Relaxed structures: CdSnO3

In CdSnO3, a fraction x of the Cd atoms was replaced by Mg. Every composition used one cell of 10 atoms with 2 of these sites, and the atoms and the lattice relaxed.

CdSnO3 (R-3), relaxed in r2SCAN (VASP):
{"group": "R-3", "cell": {"a": 5.49, "c": 15.065}, "sites": [["Cd", "6c", 0, 0, 0.1344], ["O", "18f", 0.0202, 0.6351, 0.9235], ["Sn", "6c", 0, 0, 0.3458]]}

CdSnO3 (R-3), relaxed in vdW-DF3-opt2 (Quantum ESPRESSO):
{"group": "R-3", "cell": {"a": 5.523, "c": 14.995}, "sites": [["Cd", "6c", 0, 0, 0.1326], ["O", "18f", 0.0213, 0.3856, 0.9226], ["Sn", "6c", 0, 0, 0.3466]]}

CdSnO3 (R-3), relaxed in CAM-B3LYP (VASP):
{"group": "R-3", "cell": {"a": 5.472, "c": 15.103}, "sites": [["Cd", "6c", 0, 0, 0.1341], ["O", "18f", 0.0197, 0.384, 0.9245], ["Sn", "6c", 0, 0, 0.3456]]}

MgCdSn2O6 (R3), relaxed in r2SCAN (VASP):
{"group": "R3", "cell": {"a": 5.394, "c": 14.429}, "sites": [["Cd", "3a", 0, 0, 0.8701], ["Mg", "3a", 0, 0, 0.1432], ["O", "9b", 0.003, 0.6901, 0.7434], ["O", "9b", 0.0262, 0.402, 0.9175], ["Sn", "3a", 0, 0, 0.3511], ["Sn", "3a", 0, 0, 0.653]]}

MgCdSn2O6 (R3), relaxed in vdW-DF3-opt2 (Quantum ESPRESSO):
{"group": "R3", "cell": {"a": 5.425, "c": 14.44}, "sites": [["Cd", "3a", 0, 0, 0.1285], ["Mg", "3a", 0, 0, 0.8573], ["O", "9b", 0.0244, 0.6705, 0.923], ["O", "9b", 0.0684, 0.3604, 0.4165], ["Sn", "3a", 0, 0, 0.3476], ["Sn", "3a", 0, 0, 0.6481]]}

MgCdSn2O6 (R3), relaxed in CAM-B3LYP (VASP):
{"group": "R3", "cell": {"a": 5.377, "c": 14.47}, "sites": [["Cd", "3a", 0, 0, 0.1308], ["Mg", "3a", 0, 0, 0.8573], ["O", "9b", 0.0225, 0.6676, 0.9238], ["O", "9b", 0.0665, 0.359, 0.4147], ["Sn", "3a", 0, 0, 0.347], ["Sn", "3a", 0, 0, 0.6494]]}

MgSnO3 (R-3), relaxed in r2SCAN (VASP):
{"group": "R-3", "cell": {"a": 5.266, "c": 14.091}, "sites": [["Mg", "6c", 0, 0, 0.1438], ["O", "18f", 0.0045, 0.702, 0.251], ["Sn", "6c", 0, 0, 0.3526]]}

MgSnO3 (R-3), relaxed in CAM-B3LYP (VASP):
{"group": "R-3", "cell": {"a": 5.253, "c": 14.084}, "sites": [["Mg", "6c", 0, 0, 0.1436], ["O", "18f", 0.0057, 0.7022, 0.2516], ["Sn", "6c", 0, 0, 0.3524]]}
